Relaxed structures: Ge2SbAlTe5

Hydrostatic pressure was applied to Ge2SbAlTe5. The atoms and the lattice relaxed at each pressure.

Ge2SbAlTe5 (P3m1), at 0.5 GPa, relaxed in rev-vdW-DF2 (VASP):
{"group": "P3m1", "cell": {"a": 4.17, "c": 16.788}, "sites": [["Al", "1a", 0, 0, 0.3186], ["Ge", "1b", "1/3", "2/3", 0.8997], ["Ge", "1c", "2/3", "1/3", 0.1073], ["Sb", "1a", 0, 0, 0.6748], ["Te", "1a", 0, 0, 0.0089], ["Te", "1b", "1/3", "2/3", 0.2162], ["Te", "1b", "1/3", "2/3", 0.5707], ["Te", "1c", "2/3", "1/3", 0.4017], ["Te", "1c", "2/3", "1/3", 0.8021]]}

Ge2SbAlTe5 (P3m1), at 1.5 GPa, relaxed in rev-vdW-DF2 (VASP):
{"group": "P3m1", "cell": {"a": 4.146, "c": 16.622}, "sites": [["Al", "1a", 0, 0, 0.3195], ["Ge", "1b", "1/3", "2/3", 0.8993], ["Ge", "1c", "2/3", "1/3", 0.1078], ["Sb", "1a", 0, 0, 0.6733], ["Te", "1a", 0, 0, 0.0092], ["Te", "1b", "1/3", "2/3", 0.2175], ["Te", "1b", "1/3", "2/3", 0.5681], ["Te", "1c", "2/3", "1/3", 0.4039], ["Te", "1c", "2/3", "1/3", 0.8015]]}
